Orthorhombic RuCo2Ni3Si3 from first principles

RuCo2Ni3Si3 was modelled from RuPd2Ni3Si3 (Amm2; itself made from PdNiSi by substitution) by replacing Pd by Co.

How was it computed?
VASP relaxed the cell in PBEsol, with PBE PAW potentials (Si, Co, Ni, Ru_pv), a 450 eV cutoff, Gaussian smearing of 0.1 eV. A copy was also relaxed with the machine-learned potential SevenNet-l3i5.

Computing times, on virtual CPUs of a shared server
Method | k-points | One run
PBEsol (VASP) | 9×7×7 | 3.5 min on 1 CPU
SevenNet-l3i5 | n/a | under 1 s on 1 CPU
One run is the wall time to compute the 9-atom cell from scratch, at fixed geometry with those k-points, plus any analysis of its bands, orbitals and charges, which differs between methods.

The density of states is a broadened average over interpolated bands, and can be 20% or more from the value at the Fermi level itself. The properties listed below are for a state with no moment on Co or Ni.

Where are the atoms?
The crystal is orthorhombic (Amm2). Its primitive cell in fractional coordinates:
a, b, c = 3.534, 5.719, 5.719 Å; α, β, γ = 119.55°, 90°, 90°
Si 0 0.6707 0.3307
Si 0 0.3307 0.6707
Si 0.5 0.995 0.995
Ni 0 0.0001 0.2499
Ni 0 0.7527 0.7527
Ni 0 0.2499 0.0001
Ru 0.5 0.4185 0.4185
Co 0.5 0.9985 0.584
Co 0.5 0.584 0.9985

What does the calculation predict?
Property | PBEsol | SevenNet-l3i5
Formation energy (eV/atom) | −0.511 | −0.515
Volume per atom (Å³) | 11.17 | 11.61
Bulk modulus (GPa) | n/a | 212
Density of states at E_F (states/eV per atom) | 0.72 | n/a

It has no band gap in PBEsol, and the states at the Fermi level are mainly Co d and Ni d.

What is known of its stability?
At 0 K, SevenNet-l3i5 finds no imaginary vibration in a supercell of 18 atoms.